Tl5VF9 (Pmc21)

The starting structure is that of Tl5TiF9 (Pmc21), with Ti replaced by V.

VASP relaxed the atoms and the lattice in PBE+U, with PBE PAW potentials (F, V_pv, Tl_d), a 520 eV cutoff, Gaussian smearing of 0.05 eV, U = 3.25 eV on V d and 3×2×3 k-points along the computed cell's own vectors. r2SCAN was run once at that geometry, with no U, from the same starting spins. The spins are collinear and spin–orbit coupling is left out, so no moment has an orbital part. An atom's moment is the part within a sphere round it, so the atoms' moments needn't add up to the cell's. In a test, such moments on V to Ni lay typically 0.2 to 0.4 μB from measured ordered moments. In a test, a search of spin orders like the one below ended with antiparallel spins for three in four known antiferromagnets, and with parallel ones for seven in eight ferromagnets.

Computing times, on virtual CPUs of a shared server
Method | k-points | Work | Runs | Total CPU time
PBE+U (VASP) | 3×2×3 | 1 cell of 30 atoms, relaxed | 3 | 3.3 h
r2SCAN (VASP) | 3×2×3 | 1 cell of 30 atoms, fixed geometry | 1 | 3.1 h
A total includes any relaxation, mostly from another method's geometry, and further runs for band edges, spin states, other properties or references, whose cells and meshes can differ.

The PBE+U formation energy is against the pure elements, each relaxed by the same method but with no U on V. It includes the fitted corrections of Wang et al. (2021) that the Materials Project uses: −0.462 eV for each F and −1.700 eV for each V. In a test on known compounds, such values lay typically 0.05 eV per atom from measured enthalpies, and over 0.18 in one case of ten. It doesn't show whether the crystal is stable against other compounds.

Net spin moment of the 30-atom cell: PBE+U gives 2.00 μB, r2SCAN gives 2.02 μB
Formation energy: PBE+U gives −2.419 eV/atom
Volume: PBE+U gives 20.53 Å³ per atom

In PBE+U the state given has parallel spins, and a gap at the computed k-points. Its spins started with sizes of 3 μB on V. The crystal was first relaxed from a start with parallel spins, and one other pattern of signs was then tried at that geometry. The first state is the one given. The other had antiparallel spins that cancel, and lay within 1 meV per atom of V of it, above or below. So small a difference leaves the true order open. The relaxation kept the symmetry of the atoms and their starting spins. Any distortions of under 0.02 Å were then averaged out.

The crystal is orthorhombic, Pmc21 (No. 26), with a = 7.937 Å, b = 11.422 Å, c = 6.795 Å. These and the sites are of the conventional cell, and the computed one has 30 atoms.

Element | Site | Position | Spin moment in PBE+U (μB) | Spin moment in r2SCAN (μB)
F | 2a | 0, 0.1018, 0.1109 | −0.02 | −0.03
F | 4c | 0.1730, 0.2971, 0.1771 | 0.01 | 0.01
F | 2b | 1/2, 0.0254, 0.1794 | 0.00 | 0.00
F | 2b | 1/2, 0.5247, 0.3193 | 0.00 | 0.00
F | 4c | 0.1716, 0.2000, 0.8178 | 0.01 | 0.01
F | 2a | 0, 0.6045, 0.3849 | −0.02 | −0.03
F | 2b | 1/2, 0.2496, 0.5287 | 0.00 | 0.00
V | 2a | 0, 0.2487, 0.9985 | 0.99 | 0.97
Tl | 4c | 0.2686, 0.5822, 0.0316 | 0.00 | 0.00
Tl | 2b | 1/2, 0.2457, 0.9661 | 0.00 | 0.00
Tl | 4c | 0.2702, 0.0843, 0.4591 | 0.00 | 0.00